Crystal record: RbNaNiF4 (I4mm)

This crystal was modelled from KNaNiF4 (I4mm; itself made from K2NiF4 by substitution) by replacing K by Rb.

How was it computed?
GPAW relaxed the cell in PBEsol, with GPAW's PBE PAW data sets, plane waves to 600 eV, Gaussian smearing of 0.02 eV. A copy was also relaxed with the machine-learned potential SevenNet-0.

Computing times, on virtual CPUs of a shared server
Method | k-points | One run
PBEsol (GPAW) | 6×6×6 | 3.6 min on 6 CPUs
SevenNet-0 | n/a | under 1 s on 1 CPU
One run is the wall time to compute the 7-atom cell from scratch, at fixed geometry with those k-points, plus any analysis of its bands, orbitals and charges, which differs between methods.

A machine-learned potential finds that this structure, once disturbed, distorts and gains at least 10 meV per atom. The spins were started parallel, and another order may lie lower.

Where are the atoms?
The crystal is tetragonal (I4mm). Its primitive cell in extended XYZ format, in Å:
7
Lattice="2.8229 0 2.8229 2.8229 0 -2.8229 0 6.5873 2.8229" pbc="T T T"
F 1.411 6.428 1.411
F 4.234 6.428 1.411
F 2.823 4.592 0
F 2.823 1.97 2.823
Na 2.823 4.977 2.823
Rb 2.823 1.98 0
Ni 2.823 6.561 0

Na has 4 F at 2.47 Å; Ni has 6 F at 1.97 to 2.00 Å.

What is known of its stability?
At 0 K, SevenNet-0 finds it unstable, with imaginary vibration at the zone centre (down to 47i cm⁻¹).

What does the calculation predict?
Band gap (eV): PBEsol gives 0.58
Formation energy (eV/atom): PBEsol gives −2.223
Spin moment per atom (μB): PBEsol gives 0.29
Volume per atom (Å³): PBEsol gives 15.00, SevenNet-0 gives 16.16

In PBEsol the valence edge is mainly Ni d and F p; the conduction edge is mainly Ni d. In Quantum ESPRESSO, PBEsol gives a band gap of 0.43 eV.